Crystal record: Ba2HfTiRh2P4 (C222)

Ba2HfTiRh2P4 was modelled from BaTiRhP2 (I-4m2) by replacing 50% of the Ti by Hf in an ordered pattern.

How was it computed?
r2SCAN: meta-GGA DFT (our DFT code), gave the structure
HSE06: hybrid DFT (our DFT code), relaxed for itself
PBEsol: plane-wave DFT (our DFT code), relaxed for itself
SevenNet-l3i5: machine-learned potential, relaxed for itself

Computing times, on virtual CPUs of a shared AMD EPYC server
Method | k-points | One run
r2SCAN (our DFT code) | 6×6×6 | 2.1 min on 1 CPU
r2SCAN (VASP) | 6×6×6 | not given
PBEsol (our DFT code) | 6×6×6 | 90 s on 1 CPU
r2SCAN+SOC (our DFT code) | 6×6×6 | 3.4 min on 4 CPUs
r2SCAN-L (VASP) | 6×6×6 | not given
HSE06 (our DFT code) | 6×6×6 | 96 s on 8 CPUs
HSE12 (our DFT code) | 6×6×6 | 1.7 min on 8 CPUs
SevenNet-l3i5 | n/a | under 1 s on 1 CPU
One run is the wall time to compute the 10-atom cell from scratch, at fixed geometry with those k-points, plus any analysis of its bands, orbitals and charges, which differs between methods.

The formation energy's elemental references include orthorhombic P. HSE06 tends to make a metal's bands too wide and its moments too large, so a GGA is often nearer to measurement. The density of states is a broadened average over interpolated bands, and can be 20% or more from the value at the Fermi level itself.

Where are the atoms?
The crystal is orthorhombic, C222 (No. 21), with a = 5.667 Å, b = 13.384 Å, c = 5.666 Å. Its sites are P 8l (0.242, 0.1085, 0.242); Hf 2c (0, 1/2, 1/2); Ti 2a (0, 0, 0); Rh 2d (0, 0, 1/2), 2b (0, 1/2, 0); Ba 4k (1/4, 3/4, 0.249).

What does the calculation predict?
Property | r2SCAN | HSE06 | PBEsol | SevenNet-l3i5
Formation energy (eV/atom) | −1.218 | −1.217 | −1.115 | −1.121
Volume per atom (Å³) | 21.49 | 21.24 | 20.64 | 21.75
Bulk modulus (GPa) | n/a | 80 | 80 | 76
Density of states within 0.4 eV of E_F (states/eV per atom) | 0.41 | 0.32 | 0.44 | n/a
Shear modulus (GPa) | n/a | 30 | 34 | 27
Debye temperature from elasticity (K) | n/a | 261 | 273 | 245

It has no band gap in r2SCAN. It has none in HSE06 or HSE12 either.

What is known of its stability?
At 0 K, r2SCAN finds no imaginary vibration at the zone centre. Its r2SCAN energy of mixing from BaTiRhP2 and BaHfRhP2 in the I-4m2 structure is +6 meV/atom.